Computed properties of C18H10Br2N2 (P21/c)

This crystal was built from C18H10Cl2N2 (P21/c) by replacing Cl by Br.

We optimised the atoms and lattice with plane-wave HSE06+D3 in VASP, keeping the symmetry. For comparison we relaxed it with r2SCAN+D3(BJ) (our DFT code).

Computing times, on virtual CPUs of a shared AMD EPYC server
Method | k-points | One run
HSE06+D3 (VASP) | 1×3×2 | not given
r2SCAN+D3(BJ) (our DFT code) | 2×4×3 | 1.7 min on 2 CPUs
SCAN (VASP) | 2×4×3 | not given
MVS (VASP) | 2×4×3 | not given
HISS (our DFT code) | 1×3×2 | 1.7 min on 2 CPUs
One run is the wall time to compute the 64-atom cell from scratch, at fixed geometry with those k-points, plus any analysis of its bands, orbitals and charges, which differs between methods. Semilocal runs correct the energies, forces and stresses of HSE06+D3 (VASP) and HISS (our DFT code) for a coarse k-mesh, and a single run's time leaves them out.

The formation energy's elemental references include the Br2 molecule and diamond-cubic C. HSE06+D3 (VASP): In tests on layered crystals, this functional mostly had a layer's own lattice within 1%, but put the layers 2 to 3% too far apart. The HSE06+D3 k-mesh is coarse, which can put its gap about 0.05 eV off.

The crystal is monoclinic, P21/c (No. 14), with a = 15.036 Å, b = 5.868 Å, c = 8.076 Å, β = 100.2°. Its sites are H 4e (0.5950, 0.074, 0.275), 4e (0.2536, 0.359, 0.385), 4e (0.0953, 0.886, 0.049), 4e (0.2237, 0.621, 0.070), 4e (0.4282, 0.130, 0.065); C 4e (0.2485, 0.199, 0.316), 4e (0.1684, 0.136, 0.215), 4e (0.1593, 0.929, 0.126), 4e (0.2313, 0.780, 0.138), 4e (0.6880, 0.341, 0.259), 4e (0.3213, 0.049, 0.330), 4e (0.4119, 0.053, 0.426), 4e (0.5466, 0.345, 0.110), 4e (0.4588, 0.289, 0.037); N 4e (0.6085, 0.221, 0.221); Br 4e (0.0677, 0.333, 0.192).

Property | Method and value
Band gap (eV) | HSE06+D3 gives 2.91, r2SCAN+D3(BJ) gives 2.24
Formation energy (eV/atom) | r2SCAN+D3(BJ) gives −0.059
Volume per atom (Å³) | HSE06+D3 gives 10.96, r2SCAN+D3(BJ) gives 10.49
Harmonic-mean hole mass (m_e) | HSE06+D3 gives 2.75, r2SCAN+D3(BJ) gives 2.79

In HSE06+D3 the gap is indirect. The machine-learned potential SevenNet-0+D3(BJ) has no result, as it relaxes the crystal to another structure.

At 0 K, rVV10 in our DFT code finds no imaginary vibration at the zone centre.